Relaxed structures: TaV7

Shear strain was applied to TaV7 between [001] and [100]. The strain is the decrease of the right angle between them, in hundredths of a radian. Indices refer to the conventional cell of the ordered crystal (I4/mmm). On the cubic axes of the simpler crystal in which V and Ta aren't told apart, [001] is of the type <100> and [100] is of the type <110>. Only the atoms relaxed in the strained cells.

TaV7 (I4/mmm), relaxed in r2SCAN:
{"group": "I4/mmm", "cell": {"a": 4.276, "c": 12.16}, "sites": [["Ta", "2a", 0, 0, 0], ["V", "2b", 0, 0, 0.5], ["V", "4e", 0, 0, 0.2516], ["V", "8g", 0, 0.5, 0.1302]]}

TaV7 (I4/mmm), +1.5% shear strain between [001] and [100], relaxed in r2SCAN:
{"group": "C2/m", "cell": {"a": 12.83, "b": 4.276, "c": 4.276, "beta": 108.61}, "sites": [["Ta", "2a", 0, 0, 0], ["V", "2d", 0, 0.5, 0.5], ["V", "4i", 0.1302, 0.5, 0.13], ["V", "4i", 0.1302, 0, 0.6286], ["V", "4i", 0.2484, 0.5, 0.7487]]}

TaV7 (I4/mmm), +1.5% shear strain between [001] and [100], relaxed in PBEsol:
{"group": "C2/m", "cell": {"a": 12.714, "b": 4.245, "c": 4.245, "beta": 108.64}, "sites": [["Ta", "2a", 0, 0, 0], ["V", "2d", 0, 0.5, 0.5], ["V", "4i", 0.1297, 0.5, 0.1299], ["V", "4i", 0.1297, 0, 0.6285], ["V", "4i", 0.2479, 0.5, 0.7482]]}

TaV7 (I4/mmm), +1.5% shear strain between [001] and [100], relaxed in HSE06:
{"group": "C2/m", "cell": {"a": 12.725, "b": 4.268, "c": 4.268, "beta": 108.74}, "sites": [["Ta", "2a", 0, 0, 0], ["V", "2d", 0, 0.5, 0.5], ["V", "4i", 0.1312, 0.5, 0.1292], ["V", "4i", 0.1313, 0, 0.6269], ["V", "4i", 0.2488, 0.5, 0.7481]]}

TaV7 (I4/mmm), +3% shear strain between [001] and [100], relaxed in r2SCAN:
{"group": "C2/m", "cell": {"a": 12.77, "b": 4.276, "c": 4.277, "beta": 107.84}, "sites": [["Ta", "2a", 0, 0, 0], ["V", "2d", 0, 0.5, 0.5], ["V", "4i", 0.1301, 0.5, 0.1297], ["V", "4i", 0.1302, 0, 0.6268], ["V", "4i", 0.2485, 0.5, 0.749]]}

TaV7 (I4/mmm), +3% shear strain between [001] and [100], relaxed in PBEsol:
{"group": "C2/m", "cell": {"a": 12.655, "b": 4.245, "c": 4.246, "beta": 107.88}, "sites": [["Ta", "2a", 0, 0, 0], ["V", "2d", 0, 0.5, 0.5], ["V", "4i", 0.1298, 0.5, 0.1299], ["V", "4i", 0.1298, 0, 0.6272], ["V", "4i", 0.2479, 0.5, 0.7485]]}

TaV7 (I4/mmm), +3% shear strain between [001] and [100], relaxed in HSE06:
{"group": "C2/m", "cell": {"a": 12.665, "b": 4.268, "c": 4.268, "beta": 107.97}, "sites": [["Ta", "2a", 0, 0, 0], ["V", "2d", 0, 0.5, 0.5], ["V", "4i", 0.1311, 0.5, 0.1272], ["V", "4i", 0.1315, 0, 0.6228], ["V", "4i", 0.2491, 0.5, 0.748]]}

TaV7 (I4/mmm), +4.5% shear strain between [001] and [100], relaxed in r2SCAN:
{"group": "C2/m", "cell": {"a": 12.71, "b": 4.276, "c": 4.277, "beta": 107.07}, "sites": [["Ta", "2a", 0, 0, 0], ["V", "2d", 0, 0.5, 0.5], ["V", "4i", 0.1301, 0.5, 0.1293], ["V", "4i", 0.1302, 0, 0.6249], ["V", "4i", 0.2485, 0.5, 0.7492]]}

TaV7 (I4/mmm), +4.5% shear strain between [001] and [100], relaxed in PBEsol:
{"group": "C2/m", "cell": {"a": 12.596, "b": 4.245, "c": 4.246, "beta": 107.1}, "sites": [["Ta", "2a", 0, 0, 0], ["V", "2d", 0, 0.5, 0.5], ["V", "4i", 0.1298, 0.5, 0.1298], ["V", "4i", 0.1298, 0, 0.6257], ["V", "4i", 0.2479, 0.5, 0.7488]]}

TaV7 (I4/mmm), +4.5% shear strain between [001] and [100], relaxed in HSE06:
{"group": "C2/m", "cell": {"a": 12.606, "b": 4.268, "c": 4.269, "beta": 107.2}, "sites": [["Ta", "2a", 0, 0, 0], ["V", "2d", 0, 0.5, 0.5], ["V", "4i", 0.1311, 0.5, 0.1248], ["V", "4i", 0.1316, 0, 0.6186], ["V", "4i", 0.2492, 0.5, 0.748]]}
